Relaxed structures: NbS3

In NbS3, one Nb atom in 8 (site 2 of 2) was replaced by Mn or Ag. All runs used one cell of 32 atoms, in which the atoms and the lattice relaxed.

Mn substituting for Nb (site 2 of 2) in NbS3 (P-1), 1 in 8, spin-polarized, relaxed in r2SCAN+rVV10:
32
Lattice="5.027 6.7973 0.0179 5.0271 -6.7973 -0.0079 -3.8947 0.016 -9.0746" pbc="T T T"
S 2.885 -4.512 -7.643
S 5.84 -0.895 -7.551
S 2.886 -0.562 -7.634
S -2.184 -0.963 -7.51
S 0.813 2.622 -7.549
S 2.843 2.689 -7.497
S 0.923 -4.131 -7.338
S 0.922 -0.94 -7.331
Nb 6.86 0.724 -5.969
Nb 1.834 0.996 -5.973
Nb 1.763 4.259 -5.814
Mn 1.55 -2.537 -5.676
S -0.681 0.847 -5.125
S 4.346 0.871 -5.12
S 4.366 -2.54 -4.961
S 4.19 4.257 -4.865
S 1.824 -4.313 -4.102
S 1.824 -0.77 -4.094
S 6.854 -0.762 -4
S 1.827 2.476 -3.998
Nb 4.338 -4.402 -3.2
Nb -0.694 -0.662 -3.165
Nb 4.339 -0.684 -3.192
Nb 4.333 2.372 -3.155
S 3.345 -2.546 -1.692
S 5.356 -2.546 -1.71
S 5.371 4.251 -1.724
S 3.361 4.251 -1.611
S 3.322 0.826 -1.467
S 0.31 0.876 -1.454
S 8.348 0.878 -1.462
S 5.337 0.828 -1.449

Mn substituting for Nb (site 2 of 2) in NbS3 (P-1), 1 in 8, spin-polarized, relaxed in rVV10:
32
Lattice="5.0692 6.8879 0.048 5.0693 -6.888 0.0225 -3.9819 0.0166 -9.1572" pbc="T T T"
S 2.9 -4.591 -7.723
S 2.901 -0.546 -7.716
S -2.208 -0.976 -7.596
S 5.865 -0.908 -7.584
S 0.796 2.658 -7.611
S 2.861 2.726 -7.554
S 0.925 -4.159 -7.367
S 0.927 -0.981 -7.361
Nb 6.897 0.737 -5.985
Nb 1.828 1.007 -6.02
Nb 1.754 4.316 -5.856
Mn 1.55 -2.573 -5.693
S -0.71 0.858 -5.159
S 4.359 0.883 -5.124
S 4.37 -2.574 -4.971
S 4.207 4.314 -4.87
S 1.81 -4.359 -4.121
S 1.81 -0.792 -4.114
S 6.884 -0.773 -3.991
S 1.814 2.509 -4.02
Nb 4.342 -4.455 -3.184
Nb -0.735 -0.674 -3.177
Nb 4.342 -0.7 -3.177
Nb 4.335 2.407 -3.137
S 3.33 -2.58 -1.651
S 5.37 -2.58 -1.67
S 5.382 4.308 -1.685
S 3.344 4.308 -1.567
S 3.29 0.833 -1.448
S 5.337 0.836 -1.404
S 0.268 0.891 -1.439
S 8.36 0.895 -1.413

Ag substituting for Nb (site 2 of 2) in NbS3 (P-1), 1 in 8, relaxed in r2SCAN+rVV10:
32
Lattice="5.0417 6.9182 -0.0137 4.9847 -6.8776 -0.0082 -3.8496 0.0265 -9.1415" pbc="T T T"
S 2.901 -0.405 -7.9
S 0.701 -4.735 -7.718
S 0.879 -0.769 -7.68
S 2.672 -4.226 -7.6
S -2.196 -0.85 -7.489
S 5.789 -1.025 -7.435
S 0.8 2.622 -7.385
S 2.843 2.774 -7.41
Nb 1.865 0.799 -6.054
Nb 6.799 0.897 -6.034
Ag 1.929 -2.397 -5.863
Nb 1.853 4.36 -5.76
S -0.672 0.852 -5.175
S 4.335 0.858 -5.138
S 4.444 -2.533 -4.888
S 4.28 4.331 -4.946
S 1.81 -4.438 -4.126
S 1.849 2.52 -4.088
S 6.843 -0.746 -4.047
S 1.847 -0.643 -4.043
Nb 4.334 -4.468 -3.232
Nb -0.67 -0.68 -3.219
Nb 4.354 -0.64 -3.167
Nb 4.353 2.439 -3.224
S 5.391 4.338 -1.781
S 3.332 -2.564 -1.74
S 5.344 -2.582 -1.721
S 3.378 4.354 -1.72
S 8.357 0.915 -1.551
S 0.344 0.849 -1.52
S 3.363 0.935 -1.462
S 5.377 0.931 -1.501

Ag substituting for Nb (site 2 of 2) in NbS3 (P-1), 1 in 8, relaxed in rVV10:
32
Lattice="5.0929 7.0204 0.004 5.0254 -6.9719 0.0356 -3.9412 0.0415 -9.2116" pbc="T T T"
S 2.921 -0.383 -7.962
S 0.689 -4.844 -7.75
S 0.868 -0.752 -7.731
S 2.659 -4.28 -7.618
S -2.226 -0.864 -7.602
S 5.821 -1.045 -7.493
S 2.86 2.821 -7.454
S 0.789 2.67 -7.431
Nb 1.86 0.822 -6.08
Nb 6.845 0.862 -6.021
Ag 1.957 -2.399 -5.94
Nb 1.852 4.462 -5.808
S -0.704 0.859 -5.194
S 4.35 0.87 -5.12
S 4.303 4.409 -4.961
S 4.456 -2.548 -4.875
S 1.794 -4.474 -4.147
S 1.838 2.574 -4.113
S 1.831 -0.656 -4.045
S 6.87 -0.749 -3.998
Nb 4.332 -4.501 -3.205
Nb -0.712 -0.702 -3.216
Nb 4.361 2.505 -3.208
Nb 4.353 -0.646 -3.125
S 3.308 -2.588 -1.68
S 5.349 -2.61 -1.654
S 3.364 4.432 -1.674
S 5.408 4.412 -1.728
S 0.319 0.876 -1.532
S 5.389 0.967 -1.463
S 8.387 0.959 -1.495
S 3.342 0.98 -1.426
